Relaxed structures: Cd2SnO4

In Cd2SnO4, every Cd atom was replaced by Mg, Cu, Zn or Ge. Each began in the structure of Cd2SnO4, and the atoms and the lattice relaxed within its symmetry.

Cd2SnO4 (C2/m), relaxed in r2SCAN (VASP):
{"group": "C2/m", "cell": {"a": 11.057, "b": 3.276, "c": 5.755, "beta": 115.55}, "sites": [["Cd", "4i", 0.1801, 0.5, 0.6649], ["O", "4i", 0.1185, 0.5, 0.974], ["O", "4i", 0.1199, 0, 0.382], ["Sn", "2a", 0, 0, 0]]}

Cd2SnO4 (C2/m), relaxed in PBEsol (VASP):
{"group": "C2/m", "cell": {"a": 11.032, "b": 3.287, "c": 5.731, "beta": 115.16}, "sites": [["Cd", "4i", 0.1791, 0.5, 0.6625], ["O", "4i", 0.1179, 0.5, 0.9709], ["O", "4i", 0.122, 0, 0.3825], ["Sn", "2a", 0, 0, 0]]}

Mg2SnO4 (C2/m), relaxed in r2SCAN (VASP):
{"group": "C2/m", "cell": {"a": 10.808, "b": 3.169, "c": 5.133, "beta": 114.6}, "sites": [["Mg", "4i", 0.1932, 0.5, 0.6626], ["O", "4i", 0.1215, 0.5, 0.9577], ["O", "4i", 0.1325, 0, 0.4171], ["Sn", "2a", 0, 0, 0]]}

Mg2SnO4 (C2/m), relaxed in PBEsol (VASP):
{"group": "C2/m", "cell": {"a": 10.814, "b": 3.168, "c": 5.154, "beta": 115.05}, "sites": [["Mg", "4i", 0.1945, 0.5, 0.6662], ["O", "4i", 0.1244, 0.5, 0.9647], ["O", "4i", 0.1315, 0, 0.4184], ["Sn", "2a", 0, 0, 0]]}

Cu2SnO4 (C2/m), spin-polarized, relaxed in PBEsol (VASP):
{"group": "C2/m", "cell": {"a": 11.327, "b": 3.305, "c": 4.763, "beta": 112.14}, "sites": [["Cu", "4i", 0.1933, 0.5, 0.6629], ["O", "4i", 0.0874, 0.5, 0.8808], ["O", "4i", 0.1509, 0, 0.4205], ["Sn", "2a", 0, 0, 0]]}

Zn2SnO4 (C2/m), relaxed in r2SCAN (VASP):
{"group": "C2/m", "cell": {"a": 10.924, "b": 3.234, "c": 5.221, "beta": 108.88}, "sites": [["O", "4i", 0.0898, 0.5, 0.8782], ["O", "4i", 0.1432, 0, 0.3706], ["Sn", "2a", 0, 0, 0], ["Zn", "4i", 0.1649, 0.5, 0.5989]]}

Zn2SnO4 (C2/m), relaxed in PBEsol (VASP):
{"group": "C2/m", "cell": {"a": 10.95, "b": 3.243, "c": 5.218, "beta": 108.55}, "sites": [["O", "4i", 0.0873, 0.5, 0.8715], ["O", "4i", 0.1451, 0, 0.3673], ["Sn", "2a", 0, 0, 0], ["Zn", "4i", 0.162, 0.5, 0.5917]]}

Ge2SnO4 (C2/m), relaxed in PBEsol (VASP):
{"group": "C2/m", "cell": {"a": 13.551, "b": 3.186, "c": 4.645, "beta": 104.02}, "sites": [["Ge", "4i", 0.1721, 0.5, 0.6226], ["O", "4i", 0.0753, 0.5, 0.2459], ["O", "4i", 0.1089, 0, 0.7524], ["Sn", "2a", 0, 0, 0]]}

Cu2SnO4 (C2/m), held on the lattice of Cd2SnO4, relaxed in r2SCAN (VASP):
{"group": "C2/m", "cell": {"a": 11.058, "b": 3.276, "c": 5.755, "beta": 115.55}, "sites": [["Cu", "4i", 0.1342, 0.5, 0.5075], ["O", "4i", 0.0413, 0.5, 0.792], ["O", "4i", 0.1749, 0, 0.3182], ["Sn", "2a", 0, 0, 0]]}

Cu2SnO4 (C2/m), held on the lattice of Cd2SnO4, relaxed in PBEsol (VASP):
{"group": "C2/m", "cell": {"a": 11.033, "b": 3.287, "c": 5.731, "beta": 115.16}, "sites": [["Cu", "4i", 0.1341, 0.5, 0.5056], ["O", "4i", 0.0427, 0.5, 0.791], ["O", "4i", 0.1737, 0, 0.326], ["Sn", "2a", 0, 0, 0]]}
